Relaxed structures: BaRuIrAs2

In BaRuIrAs2, every Ba atom was replaced by Ca or Sr. Each began in the structure of BaRuIrAs2, and the atoms and the lattice relaxed within its symmetry.

BaRuIrAs2 (I-4m2), relaxed in rev-vdW-DF2 (VASP):
{"group": "I-4m2", "cell": {"a": 4.13, "c": 12.523}, "sites": [["As", "4e", 0, 0, 0.3556], ["Ba", "2a", 0, 0, 0], ["Ir", "2d", 0, 0.5, 0.75], ["Ru", "2c", 0, 0.5, 0.25]]}

BaRuIrAs2 (I-4m2), relaxed in r2SCAN+SOC (our DFT code):
{"group": "I-4m2", "cell": {"a": 4.117, "c": 12.727}, "sites": [["As", "4e", 0, 0, 0.3522], ["Ba", "2a", 0, 0, 0], ["Ir", "2d", 0, 0.5, 0.75], ["Ru", "2c", 0, 0.5, 0.25]]}

BaRuIrAs2 (I-4m2), relaxed in OFR2 (VASP):
{"group": "I-4m2", "cell": {"a": 4.102, "c": 12.546}, "sites": [["As", "4e", 0, 0, 0.3544], ["Ba", "2a", 0, 0, 0], ["Ir", "2d", 0, 0.5, 0.75], ["Ru", "2c", 0, 0.5, 0.25]]}

BaRuIrAs2 (I-4m2), relaxed in HSE06 (our DFT code):
{"group": "I-4m2", "cell": {"a": 4.106, "c": 12.641}, "sites": [["As", "4e", 0, 0, 0.3514], ["Ba", "2a", 0, 0, 0], ["Ir", "2d", 0, 0.5, 0.75], ["Ru", "2c", 0, 0.5, 0.25]]}

BaRuIrAs2 (I-4m2), relaxed in HISS (our DFT code):
{"group": "I-4m2", "cell": {"a": 4.096, "c": 12.613}, "sites": [["As", "4e", 0, 0, 0.3502], ["Ba", "2a", 0, 0, 0], ["Ir", "2d", 0, 0.5, 0.75], ["Ru", "2c", 0, 0.5, 0.25]]}

BaRuIrAs2 (I-4m2), relaxed in LDA (SIESTA):
{"group": "I-4m2", "cell": {"a": 4.092, "c": 12.277}, "sites": [["As", "4e", 0, 0, 0.3578], ["Ba", "2a", 0, 0, 0], ["Ir", "2d", 0, 0.5, 0.75], ["Ru", "2c", 0, 0.5, 0.25]]}

CaRuIrAs2 (I-4m2), unstable to distortion according to a learned potential, relaxed in PBEsol (our DFT code):
{"group": "I-4m2", "cell": {"a": 4.101, "c": 10.719}, "sites": [["As", "4e", 0, 0, 0.3713], ["Ca", "2a", 0, 0, 0], ["Ir", "2d", 0, 0.5, 0.75], ["Ru", "2c", 0, 0.5, 0.25]]}

CaRuIrAs2 (I-4m2), unstable to distortion according to a learned potential, relaxed in rev-vdW-DF2 (VASP):
{"group": "I-4m2", "cell": {"a": 4.123, "c": 11.011}, "sites": [["As", "4e", 0, 0, 0.37], ["Ca", "2a", 0, 0, 0], ["Ir", "2d", 0, 0.5, 0.75], ["Ru", "2c", 0, 0.5, 0.25]]}

CaRuIrAs2 (I-4m2), unstable to distortion according to a learned potential, relaxed in r2SCAN+SOC (our DFT code):
{"group": "I-4m2", "cell": {"a": 4.099, "c": 11.181}, "sites": [["As", "4e", 0, 0, 0.3669], ["Ca", "2a", 0, 0, 0], ["Ir", "2d", 0, 0.5, 0.75], ["Ru", "2c", 0, 0.5, 0.25]]}

CaRuIrAs2 (I-4m2), unstable to distortion according to a learned potential, relaxed in OFR2 (VASP):
{"group": "I-4m2", "cell": {"a": 4.092, "c": 11.029}, "sites": [["As", "4e", 0, 0, 0.3689], ["Ca", "2a", 0, 0, 0], ["Ir", "2d", 0, 0.5, 0.75], ["Ru", "2c", 0, 0.5, 0.25]]}

CaRuIrAs2 (I-4m2), unstable to distortion according to a learned potential, relaxed in HSE06 (our DFT code):
{"group": "I-4m2", "cell": {"a": 4.093, "c": 11.104}, "sites": [["As", "4e", 0, 0, 0.3661], ["Ca", "2a", 0, 0, 0], ["Ir", "2d", 0, 0.5, 0.75], ["Ru", "2c", 0, 0.5, 0.25]]}

CaRuIrAs2 (I-4m2), unstable to distortion according to a learned potential, relaxed in HISS (our DFT code):
{"group": "I-4m2", "cell": {"a": 4.083, "c": 11.09}, "sites": [["As", "4e", 0, 0, 0.3648], ["Ca", "2a", 0, 0, 0], ["Ir", "2d", 0, 0.5, 0.75], ["Ru", "2c", 0, 0.5, 0.25]]}

CaRuIrAs2 (I-4m2), unstable to distortion according to a learned potential, relaxed in LDA (SIESTA):
{"group": "I-4m2", "cell": {"a": 4.102, "c": 10.537}, "sites": [["As", "4e", 0, 0, 0.3742], ["Ca", "2a", 0, 0, 0], ["Ir", "2d", 0, 0.5, 0.75], ["Ru", "2c", 0, 0.5, 0.25]]}

SrRuIrAs2 (I-4m2), relaxed in PBEsol (our DFT code):
{"group": "I-4m2", "cell": {"a": 4.092, "c": 11.655}, "sites": [["As", "4e", 0, 0, 0.3625], ["Ir", "2d", 0, 0.5, 0.75], ["Ru", "2c", 0, 0.5, 0.25], ["Sr", "2a", 0, 0, 0]]}

SrRuIrAs2 (I-4m2), relaxed in rev-vdW-DF2 (VASP):
{"group": "I-4m2", "cell": {"a": 4.128, "c": 11.735}, "sites": [["As", "4e", 0, 0, 0.3631], ["Ir", "2d", 0, 0.5, 0.75], ["Ru", "2c", 0, 0.5, 0.25], ["Sr", "2a", 0, 0, 0]]}

SrRuIrAs2 (I-4m2), relaxed in r2SCAN+SOC (our DFT code):
{"group": "I-4m2", "cell": {"a": 4.108, "c": 11.95}, "sites": [["As", "4e", 0, 0, 0.3594], ["Ir", "2d", 0, 0.5, 0.75], ["Ru", "2c", 0, 0.5, 0.25], ["Sr", "2a", 0, 0, 0]]}

SrRuIrAs2 (I-4m2), relaxed in OFR2 (VASP):
{"group": "I-4m2", "cell": {"a": 4.098, "c": 11.796}, "sites": [["As", "4e", 0, 0, 0.3615], ["Ir", "2d", 0, 0.5, 0.75], ["Ru", "2c", 0, 0.5, 0.25], ["Sr", "2a", 0, 0, 0]]}

SrRuIrAs2 (I-4m2), relaxed in HSE06 (our DFT code):
{"group": "I-4m2", "cell": {"a": 4.102, "c": 11.822}, "sites": [["As", "4e", 0, 0, 0.3589], ["Ir", "2d", 0, 0.5, 0.75], ["Ru", "2c", 0, 0.5, 0.25], ["Sr", "2a", 0, 0, 0]]}

SrRuIrAs2 (I-4m2), relaxed in HISS (our DFT code):
{"group": "I-4m2", "cell": {"a": 4.092, "c": 11.795}, "sites": [["As", "4e", 0, 0, 0.3577], ["Ir", "2d", 0, 0.5, 0.75], ["Ru", "2c", 0, 0.5, 0.25], ["Sr", "2a", 0, 0, 0]]}

SrRuIrAs2 (I-4m2), relaxed in LDA (SIESTA):
{"group": "I-4m2", "cell": {"a": 4.092, "c": 11.444}, "sites": [["As", "4e", 0, 0, 0.3657], ["Ir", "2d", 0, 0.5, 0.75], ["Ru", "2c", 0, 0.5, 0.25], ["Sr", "2a", 0, 0, 0]]}

SrRuIrAs2 (I-4m2), held on the lattice of BaRuIrAs2, relaxed in r2SCAN (our DFT code):
{"group": "I-4m2", "cell": {"a": 4.118, "c": 12.73}, "sites": [["As", "4e", 0, 0, 0.3541], ["Ir", "2d", 0, 0.5, 0.75], ["Ru", "2c", 0, 0.5, 0.25], ["Sr", "2a", 0, 0, 0]]}

SrRuIrAs2 (I-4m2), held on the lattice of BaRuIrAs2, relaxed in PBEsol (our DFT code):
{"group": "I-4m2", "cell": {"a": 4.091, "c": 12.472}, "sites": [["As", "4e", 0, 0, 0.357], ["Ir", "2d", 0, 0.5, 0.75], ["Ru", "2c", 0, 0.5, 0.25], ["Sr", "2a", 0, 0, 0]]}

SrRuIrAs2 (I-4m2), held on the lattice of BaRuIrAs2, relaxed in rev-vdW-DF2 (VASP):
{"group": "I-4m2", "cell": {"a": 4.13, "c": 12.524}, "sites": [["As", "4e", 0, 0, 0.3579], ["Ir", "2d", 0, 0.5, 0.75], ["Ru", "2c", 0, 0.5, 0.25], ["Sr", "2a", 0, 0, 0]]}

SrRuIrAs2 (I-4m2), held on the lattice of BaRuIrAs2, relaxed in r2SCAN+SOC (our DFT code):
{"group": "I-4m2", "cell": {"a": 4.117, "c": 12.727}, "sites": [["As", "4e", 0, 0, 0.3543], ["Ir", "2d", 0, 0.5, 0.75], ["Ru", "2c", 0, 0.5, 0.25], ["Sr", "2a", 0, 0, 0]]}

SrRuIrAs2 (I-4m2), held on the lattice of BaRuIrAs2, relaxed in OFR2 (VASP):
{"group": "I-4m2", "cell": {"a": 4.102, "c": 12.547}, "sites": [["As", "4e", 0, 0, 0.3565], ["Ir", "2d", 0, 0.5, 0.75], ["Ru", "2c", 0, 0.5, 0.25], ["Sr", "2a", 0, 0, 0]]}

SrRuIrAs2 (I-4m2), held on the lattice of BaRuIrAs2, relaxed in HSE06 (our DFT code):
{"group": "I-4m2", "cell": {"a": 4.105, "c": 12.641}, "sites": [["As", "4e", 0, 0, 0.3534], ["Ir", "2d", 0, 0.5, 0.75], ["Ru", "2c", 0, 0.5, 0.25], ["Sr", "2a", 0, 0, 0]]}

SrRuIrAs2 (I-4m2), held on the lattice of BaRuIrAs2, relaxed in HISS (our DFT code):
{"group": "I-4m2", "cell": {"a": 4.096, "c": 12.614}, "sites": [["As", "4e", 0, 0, 0.352], ["Ir", "2d", 0, 0.5, 0.75], ["Ru", "2c", 0, 0.5, 0.25], ["Sr", "2a", 0, 0, 0]]}

SrRuIrAs2 (I-4m2), held on the lattice of BaRuIrAs2, relaxed in LDA (SIESTA):
{"group": "I-4m2", "cell": {"a": 4.092, "c": 12.278}, "sites": [["As", "4e", 0, 0, 0.3601], ["Ir", "2d", 0, 0.5, 0.75], ["Ru", "2c", 0, 0.5, 0.25], ["Sr", "2a", 0, 0, 0]]}
